Relaxed structures: YSi2

The amount of Ag in YSi2 was varied, by putting it in place of one Y atom in cells of 30 and 12 atoms. In each cell the atoms and the lattice relaxed.

Ag substituting for Y in YSi2 (I41/amd), 10% Ag, relaxed in r2SCAN:
{"group": "I-4", "cell": {"a": 8.858, "c": 14.648}, "sites": [["Ag", "2d", 0, 0.5, 0.75], ["Si", "4e", 0, 0, 0.0819], ["Si", "4f", 0, 0.5, 0.1682], ["Si", "8g", 0.0967, 0.7972, 0.8335], ["Si", "8g", 0.0979, 0.7912, 0.67], ["Si", "8g", 0.0982, 0.3034, 0.5786], ["Si", "8g", 0.1012, 0.2955, 0.4155], ["Y", "2b", 0, 0, 0.5], ["Y", "8g", 0.098, 0.3001, 0.0012], ["Y", "8g", 0.1001, 0.7999, 0.2498]]}

Ag substituting for Y in YSi2 (I41/amd), 10% Ag, relaxed in PBEsol:
{"group": "I-4", "cell": {"a": 8.721, "c": 14.71}, "sites": [["Ag", "2d", 0, 0.5, 0.75], ["Si", "4e", 0, 0, 0.0814], ["Si", "4f", 0, 0.5, 0.1691], ["Si", "8g", 0.096, 0.7948, 0.8337], ["Si", "8g", 0.0969, 0.304, 0.5767], ["Si", "8g", 0.098, 0.7866, 0.6715], ["Si", "8g", 0.1022, 0.2948, 0.415], ["Y", "2b", 0, 0, 0.5], ["Y", "8g", 0.0984, 0.2997, 0.0029], ["Y", "8g", 0.0986, 0.801, 0.25]]}

Ag substituting for Y in YSi2 (I41/amd), 10% Ag, relaxed in r2SCAN+D3(BJ)-ATM:
{"group": "I-4", "cell": {"a": 8.814, "c": 14.583}, "sites": [["Ag", "2d", 0, 0.5, 0.75], ["Si", "4e", 0, 0, 0.082], ["Si", "4f", 0, 0.5, 0.1683], ["Si", "8g", 0.0965, 0.7969, 0.8334], ["Si", "8g", 0.098, 0.3037, 0.5788], ["Si", "8g", 0.0982, 0.7913, 0.67], ["Si", "8g", 0.1011, 0.2957, 0.4157], ["Y", "2b", 0, 0, 0.5], ["Y", "8g", 0.0983, 0.2998, 0.0014], ["Y", "8g", 0.0999, 0.7999, 0.2498]]}

Ag substituting for Y in YSi2 (I41/amd), 10% Ag, relaxed in HSE06:
{"group": "I-4", "cell": {"a": 8.78, "c": 14.812}, "sites": [["Ag", "2d", 0, 0.5, 0.75], ["Si", "4e", 0, 0, 0.0814], ["Si", "4f", 0, 0.5, 0.1689], ["Si", "8g", 0.097, 0.7967, 0.8334], ["Si", "8g", 0.0975, 0.3032, 0.5782], ["Si", "8g", 0.0986, 0.7912, 0.6704], ["Si", "8g", 0.1013, 0.2962, 0.4162], ["Y", "2b", 0, 0, 0.5], ["Y", "8g", 0.0984, 0.2998, 0.0014], ["Y", "8g", 0.0994, 0.8006, 0.2497]]}

Ag substituting for Y in YSi2 (I41/amd), 10% Ag, relaxed in HISS:
{"group": "I-4", "cell": {"a": 8.766, "c": 14.727}, "sites": [["Ag", "2d", 0, 0.5, 0.75], ["Si", "4e", 0, 0, 0.0816], ["Si", "4f", 0, 0.5, 0.1686], ["Si", "8g", 0.0972, 0.7973, 0.8335], ["Si", "8g", 0.0976, 0.3032, 0.5788], ["Si", "8g", 0.0988, 0.7921, 0.6699], ["Si", "8g", 0.1013, 0.2966, 0.4163], ["Y", "2b", 0, 0, 0.5], ["Y", "8g", 0.0984, 0.2997, 0.0012], ["Y", "8g", 0.0994, 0.8004, 0.2498]]}
